Relaxed structures: Hf2MoPtSi2

In Hf2MoPtSi2, one Hf atom in 8 (9-fold site) was replaced by V or Zr. All runs used one cell of 24 atoms, in which the atoms and the lattice relaxed.

Hf2MoPtSi2 (Pmn21), relaxed in PBEsol:
{"group": "Pmn2_1", "cell": {"a": 3.689, "b": 6.714, "c": 7.789}, "sites": [["Hf", "2a", 0, 0.2756, 0.176], ["Hf", "2a", 0, 0.7869, 0.3274], ["Mo", "2a", 0, 0.8925, 0.9302], ["Pt", "2a", 0, 0.406, 0.5646], ["Si", "2a", 0, 0.0213, 0.6299], ["Si", "2a", 0, 0.5135, 0.8719]]}

Hf2MoPtSi2 (Pmn21), relaxed in r2SCAN+D3(BJ)-ATM:
{"group": "Pmn2_1", "cell": {"a": 3.707, "b": 6.723, "c": 7.803}, "sites": [["Hf", "2a", 0, 0.2127, 0.8268], ["Hf", "2a", 0, 0.7245, 0.6765], ["Mo", "2a", 0, 0.1066, 0.4298], ["Pt", "2a", 0, 0.5918, 0.0649], ["Si", "2a", 0, 0.4858, 0.3725], ["Si", "2a", 0, 0.9778, 0.1295]]}

Hf2MoPtSi2 (Pmn21), relaxed in HSE06:
{"group": "Pmn2_1", "cell": {"a": 3.726, "b": 6.724, "c": 7.814}, "sites": [["Hf", "2a", 0, 0.2753, 0.1778], ["Hf", "2a", 0, 0.7871, 0.3255], ["Mo", "2a", 0, 0.895, 0.9288], ["Pt", "2a", 0, 0.4089, 0.5653], ["Si", "2a", 0, 0.0244, 0.6287], ["Si", "2a", 0, 0.5161, 0.8739]]}

V substituting for Hf (9-fold site) in Hf2MoPtSi2 (Pmn21), 1 in 8, relaxed in r2SCAN (doubtful: the cells may differ in a second way, such as a distortion that only some of them made, so their differences needn't come from the stated change):
24
Lattice="7.4539 0 0 3.727 -6.6931 0.0225 -3.727 0.0261 -7.75" pbc="T T T"
Pt 1.863 -2.679 -7.288
Pt -1.863 -2.755 -7.21
Si 1.863 -0.169 -6.882
Si -1.863 -0.094 -6.634
Hf -0.022 -4.834 -6.371
Hf 3.749 -4.834 -6.371
Hf 0.023 -1.421 -5.212
Hf 3.704 -1.421 -5.212
Si 1.863 -3.422 -4.813
Si 5.59 -3.422 -4.827
Mo 5.59 -5.954 -4.428
Mo 1.863 -5.98 -4.319
Pt 3.72 -3.939 -3.351
Pt 7.461 -3.939 -3.351
Si 3.8 -6.584 -2.848
Si 7.381 -6.584 -2.848
V 1.863 -1.771 -2.465
Hf 5.59 -1.791 -2.45
Hf 9.317 -5.313 -1.37
Hf 5.59 -5.211 -1.331
Si 3.668 -3.214 -1.014
Si 7.513 -3.214 -1.014
Mo 0.22 -0.729 -0.561
Mo 3.507 -0.729 -0.561

V substituting for Hf (9-fold site) in Hf2MoPtSi2 (Pmn21), 1 in 8, relaxed in PBEsol (doubtful: the cells may differ in a second way, such as a distortion that only some of them made, so their differences needn't come from the stated change):
24
Lattice="7.3988 0 0 3.6994 -6.6618 0.0192 -3.6994 0.0223 -7.7192" pbc="T T T"
Pt 1.85 -2.657 -7.263
Pt -1.85 -2.728 -7.183
Si 1.85 -0.164 -6.846
Si -1.85 -0.091 -6.607
Hf -0.02 -4.813 -6.353
Hf 3.719 -4.813 -6.353
Hf 0.021 -1.417 -5.185
Hf 3.678 -1.417 -5.185
Si 1.85 -3.4 -4.807
Si 5.549 -3.403 -4.814
Mo 5.549 -5.927 -4.414
Mo 1.85 -5.946 -4.302
Pt 3.692 -3.933 -3.344
Pt 7.407 -3.933 -3.344
Si 3.772 -6.562 -2.835
Si 7.326 -6.562 -2.835
V 1.85 -1.775 -2.461
Hf 5.549 -1.787 -2.45
Hf 9.249 -5.286 -1.362
Hf 5.549 -5.189 -1.321
Si 3.641 -3.206 -1.016
Si 7.457 -3.206 -1.016
Mo 0.208 -0.729 -0.552
Mo 3.491 -0.729 -0.552

V substituting for Hf (9-fold site) in Hf2MoPtSi2 (Pmn21), 1 in 8, relaxed in HSE06 (doubtful: the cells may differ in a second way, such as a distortion that only some of them made, so their differences needn't come from the stated change):
24
Lattice="7.4592 0 0 3.7296 -6.6813 0.0276 -3.7296 0.032 -7.7413" pbc="T T T"
Pt 1.865 -2.668 -7.283
Pt -1.865 -2.751 -7.196
Si 1.865 -0.17 -6.895
Si -1.865 -0.107 -6.623
Hf -0.022 -4.822 -6.35
Hf 3.752 -4.822 -6.35
Hf 0.027 -1.419 -5.213
Hf 3.703 -1.419 -5.213
Si 1.865 -3.42 -4.79
Si 5.594 -3.419 -4.81
Mo 5.594 -5.939 -4.422
Mo 1.865 -5.979 -4.312
Pt 3.723 -3.935 -3.34
Pt 7.466 -3.935 -3.34
Si 3.806 -6.556 -2.843
Si 7.382 -6.556 -2.843
V 1.865 -1.759 -2.443
Hf 5.594 -1.78 -2.432
Hf 9.324 -5.3 -1.378
Hf 5.594 -5.19 -1.331
Si 3.665 -3.195 -1.004
Si 7.524 -3.195 -1.004
Mo 0.244 -0.726 -0.575
Mo 3.485 -0.726 -0.575

Zr substituting for Hf (9-fold site) in Hf2MoPtSi2 (Pmn21), 1 in 8, relaxed in r2SCAN (doubtful: the cells may differ in a second way, such as a distortion that only some of them made, so their differences needn't come from the stated change):
24
Lattice="7.5279 0 0 3.7639 -6.7114 0.0063 -3.7639 0.0073 -7.7912" pbc="T T T"
Pt 1.882 -2.777 -7.264
Pt -1.882 -2.706 -7.319
Si -1.882 -0.178 -6.878
Si 1.882 -0.12 -6.702
Hf 0.028 -4.871 -6.406
Hf 3.736 -4.871 -6.406
Hf -0.01 -1.425 -5.257
Hf 3.774 -1.425 -5.257
Si 1.882 -3.453 -4.858
Si 5.646 -3.455 -4.915
Mo 1.882 -6.005 -4.466
Mo 5.646 -5.982 -4.395
Pt 3.771 -3.972 -3.388
Pt 7.521 -3.972 -3.388
Si 3.737 -6.555 -2.877
Si 7.554 -6.555 -2.877
Hf 5.646 -1.873 -2.541
Zr 1.882 -1.798 -2.479
Hf 5.646 -5.309 -1.352
Hf 9.41 -5.25 -1.359
Si 3.779 -3.241 -0.981
Si 7.513 -3.241 -0.981
Mo 3.913 -0.707 -0.535
Mo 7.379 -0.707 -0.535

Zr substituting for Hf (9-fold site) in Hf2MoPtSi2 (Pmn21), 1 in 8, relaxed in PBEsol (doubtful: the cells may differ in a second way, such as a distortion that only some of them made, so their differences needn't come from the stated change):
24
Lattice="7.4627 0 0 3.7314 -6.6851 0.0042 -3.7314 0.0049 -7.7605" pbc="T T T"
Pt -1.866 -2.682 -7.292
Pt 1.866 -2.75 -7.237
Si -1.866 -0.17 -6.839
Si 1.866 -0.116 -6.679
Hf 0.025 -4.851 -6.388
Hf 3.707 -4.851 -6.388
Hf -0.008 -1.424 -5.228
Hf 3.74 -1.424 -5.228
Si 5.597 -3.435 -4.902
Si 1.866 -3.433 -4.845
Mo 1.866 -5.978 -4.446
Mo 5.597 -5.953 -4.379
Pt 3.738 -3.972 -3.381
Pt 7.456 -3.972 -3.381
Si 3.709 -6.537 -2.863
Si 7.485 -6.537 -2.863
Hf 5.597 -1.866 -2.535
Zr 1.866 -1.799 -2.479
Hf 5.597 -5.283 -1.343
Hf 9.328 -5.23 -1.345
Si 3.745 -3.238 -0.986
Si 7.449 -3.238 -0.986
Mo 3.867 -0.712 -0.531
Mo 7.327 -0.712 -0.531

Zr substituting for Hf (9-fold site) in Hf2MoPtSi2 (Pmn21), 1 in 8, relaxed in r2SCAN+D3(BJ)-ATM (doubtful: the cells may differ in a second way, such as a distortion that only some of them made, so their differences needn't come from the stated change):
24
Lattice="7.5032 0 0 3.7516 -6.6945 0.0062 -3.7516 0.0071 -7.7736" pbc="T T T"
Pt 1.876 -2.77 -7.25
Pt -1.876 -2.701 -7.302
Si -1.876 -0.176 -6.858
Si 1.876 -0.12 -6.689
Hf 0.027 -4.858 -6.393
Hf 3.725 -4.858 -6.393
Hf -0.009 -1.423 -5.243
Hf 3.761 -1.423 -5.243
Si 5.627 -3.443 -4.905
Si 1.876 -3.44 -4.848
Mo 1.876 -5.989 -4.455
Mo 5.627 -5.967 -4.386
Pt 3.759 -3.964 -3.38
Pt 7.496 -3.964 -3.38
Si 3.725 -6.539 -2.87
Si 7.53 -6.539 -2.87
Hf 5.627 -1.868 -2.537
Zr 1.876 -1.794 -2.477
Hf 9.379 -5.237 -1.355
Hf 5.627 -5.295 -1.347
Si 3.766 -3.235 -0.981
Si 7.489 -3.235 -0.981
Mo 3.895 -0.705 -0.534
Mo 7.36 -0.705 -0.534

Zr substituting for Hf (9-fold site) in Hf2MoPtSi2 (Pmn21), 1 in 8, relaxed in HSE06 (doubtful: the cells may differ in a second way, such as a distortion that only some of them made, so their differences needn't come from the stated change):
24
Lattice="7.5462 0 0 3.7731 -6.6908 0.0087 -3.7731 0.0101 -7.7805" pbc="T T T"
Pt 1.887 -2.771 -7.256
Pt -1.887 -2.7 -7.314
Si -1.887 -0.184 -6.877
Si 1.887 -0.136 -6.691
Hf 0.03 -4.857 -6.383
Hf 3.743 -4.857 -6.383
Hf -0.011 -1.422 -5.258
Hf 3.784 -1.422 -5.258
Si 5.66 -3.455 -4.897
Si 1.887 -3.448 -4.837
Mo 1.887 -5.991 -4.463
Mo 5.66 -5.973 -4.391
Pt 3.779 -3.957 -3.376
Pt 7.54 -3.957 -3.376
Si 3.745 -6.528 -2.877
Si 7.574 -6.528 -2.877
Hf 5.66 -1.865 -2.532
Zr 1.887 -1.785 -2.463
Hf 5.66 -5.298 -1.358
Hf 9.433 -5.228 -1.373
Si 3.79 -3.21 -0.971
Si 7.529 -3.21 -0.971
Mo 3.929 -0.693 -0.538
Mo 7.39 -0.693 -0.538
